Crystal record: Cu2GeS3 (P31m)

Cu2GeS3 was modelled from Cu2GeS3 (Cmc21) by relaxing it anew from a structure of space group P31m.

The geometry is from r2SCAN (500 eV cutoff) under symmetry constraints. Single-point runs followed with the hybrid HSE06. Values from PBEsol and the machine-learned potential PET-MAD-S 1.6 follow a separate relaxation.

Computing times, on virtual CPUs of a shared AMD EPYC server
Method | k-points | One run
r2SCAN | 6×6×6 | 92 s on 1 CPU
PBEsol | 6×6×6 | 70 s on 1 CPU
HISS | 3×3×3 | 57 s on 2 CPUs
HSE06 | 6×6×6 | 1.7 min on 8 CPUs
PET-MAD-S 1.6 | n/a | under 1 s on 1 CPU
One run is the wall time to compute the 12-atom cell from scratch, at fixed geometry with those k-points, plus any analysis of its bands, orbitals and charges, which differs between methods.

The formation energy's elemental references include the S8 molecule. HSE06 tends to make a metal's bands too wide and its moments too large, so a GGA is often nearer to measurement. The density of states is a broadened average over interpolated bands, and can be 20% or more from the value at the Fermi level itself.

Formation energy (eV/atom): r2SCAN gives −0.325, PBEsol gives −0.282, PET-MAD-S 1.6 gives −0.337
Volume per atom (Å³): r2SCAN gives 18.49, PBEsol gives 18.13, PET-MAD-S 1.6 gives 18.47
Bulk modulus (GPa): PET-MAD-S 1.6 gives 73
Density of states within 0.4 eV of E_F (states/eV per atom): r2SCAN gives 0.37, HSE06 gives 0.14, PBEsol gives 0.42

It has no band gap in r2SCAN, and the states at the Fermi level are mainly S p and Cu d. It has none in HSE06 either.

The measured band gap is 1.76 eV (Ramasamy et al., 2015; on samples of about this composition whose sites are disordered), while HSE06 gives 0.00 eV.

At 0 K, PBEsol finds it unstable, with imaginary vibration at the zone centre (down to 107i cm⁻¹). In r2SCAN another structure, of space group Imm2, lies 103 meV/atom lower.

The crystal is trigonal, P31m (No. 157), with a = 6.455 Å, c = 6.150 Å. Its sites are S 1a (0, 0, 0.637), 2b (1/3, 2/3, 0.640), 3c (0, 0.6657, 0.156); Cu 1a (0, 0, 0.002), 3c (0, 0.6710, 0.526); Ge 2b (1/3, 2/3, 0.997).